Computed properties of Mn4Fe2PbSi (P-4m2)

This crystal was modelled from Mn4Fe2GeSi (P-4m2) by replacing Ge by Pb.

The geometry is from PBEsol (VASP, 500 eV cutoff) under symmetry constraints. Single-point runs followed with r2SCAN (VASP). Values from the machine-learned potential SevenNet-l3i5 follow a separate relaxation.

Computing times, on virtual CPUs of a shared AMD EPYC server
Method | k-points | One run
PBEsol (VASP) | 9×9×6 | not given
r2SCAN (VASP) | 9×9×6 | not given
OFR2 (VASP) | 9×9×6 | not given
SevenNet-l3i5 | n/a | under 1 s on 1 CPU
PBEsol+DMFT (w2dynamics) | 12×12×8 | 9.3 min on 16 CPUs
One run is the wall time to compute the 8-atom cell from scratch, at fixed geometry with those k-points, plus any analysis of its bands, orbitals and charges, which differs between methods. DMFT's k-points and times are for primitive cells, which can have fewer atoms, and one run covers its bands and all the iterations of its loop.

The formation energy's elemental references include antiferromagnetic fcc Mn. The density of states is a broadened average over interpolated bands, and can be 20% or more from the value at the Fermi level itself. The spins were started parallel, and another order may lie lower.

The crystal is tetragonal (P-4m2). Its primitive cell in extended XYZ format, in Å:
8
Lattice="0 4.0264 0 -4.0264 0 0 0 0 5.9921" pbc="T T T"
Si 0 0 2.996
Mn 0 0 0
Mn -2.013 2.013 2.996
Mn 0 2.013 1.667
Mn -2.013 0 4.325
Fe 0 2.013 4.329
Fe -2.013 0 1.663
Pb -2.013 2.013 0

Property | Method and value
Formation energy (eV/atom) | SevenNet-l3i5 gives 0.054
Spin moment per atom (μB) | r2SCAN gives 1.93
Volume per atom (Å³) | SevenNet-l3i5 gives 12.99
Bulk modulus (GPa) | SevenNet-l3i5 gives 152
Density of states at E_F (states/eV per atom) | r2SCAN gives 0.62

Dynamical mean-field theory (PBEsol+DMFT in w2dynamics; U = 6.6 eV and J = 0.82 eV on Fe d; U = 6 eV and J = 0.76 eV on Mn d) describes the paramagnet at 600 K. Such results depend on U and J. The paramagnet is a metal whose carriers scatter off the localised d electrons of Mn, so no mass enhancement is given. It has unscreened d moments of up to 3.0 μB.

At 0 K, SevenNet-l3i5 finds it unstable, with imaginary vibration in a supercell of 64 atoms (down to 43i cm⁻¹). In PBEsol it is unstable against its elements.